Computed properties of Fe9MnPtPd (Pm)

Fe9MnPtPd was built from Fe9CoPtPd (Pm; itself made from Fe3Pt by substitution) by replacing Co by Mn.

Method
We optimised the atoms and lattice with plane-wave PBEsol in VASP, keeping the symmetry. We then ran all-electron LDA (VWN) (FLEUR) on the result. For comparison we relaxed it with the machine-learned potential PET-OMat-S.

Computing times, on virtual CPUs of a shared AMD EPYC server
Method | k-points | One run
PBEsol (VASP) | 6×8×4 | not given
LDA (VWN) (FLEUR) | 6×8×4 | 56 min on 8 CPUs
PET-OMat-S | n/a | under 1 s on 1 CPU
One run is the wall time to compute the 12-atom cell from scratch, at fixed geometry with those k-points, plus any analysis of its bands, orbitals and charges, which differs between methods.

The formation energy's elemental references include antiferromagnetic fcc Mn. The density of states is a broadened average over interpolated bands, and can be 20% or more from the value at the Fermi level itself. The spins were started parallel, and another order may lie lower.

Structure
The crystal is monoclinic, Pm (No. 6), with a = 5.002 Å, b = 4.035 Å, c = 7.087 Å, β = 91.1°. Its sites are Fe 1b (0.000, 1/2, 0.000), 1a (0.352, 0, 0.154), 1a (0.842, 0, 0.165), 1b (0.675, 1/2, 0.322), 1a (0, 0, 0.500), 1a (0.500, 0, 0.501), 1b (0.326, 1/2, 0.678), 1a (0.648, 0, 0.846), 1a (0.158, 0, 0.834); Mn 1b (0.499, 1/2, 0.000); Pd 1b (0.819, 1/2, 0.669); Pt 1b (0.180, 1/2, 0.331).

Properties
Property | PBEsol | PET-OMat-S | LDA (VWN)
Formation energy (eV/atom) | 0.067 | 0.035 | n/a
Spin moment per atom (μB) | 2.10 | n/a | 2.02
Volume per atom (Å³) | 11.92 | 12.41 | n/a
Bulk modulus (GPa) | n/a | 150 | n/a
Density of states within 0.4 eV of E_F (states/eV per atom) | 1.10 | n/a | 1.21

It has no band gap in PBEsol, and the states at the Fermi level are mainly Fe d.

Stability
At 0 K, PET-OMat-S finds no imaginary vibration in a supercell of 48 atoms. In PBEsol it is unstable against its elements.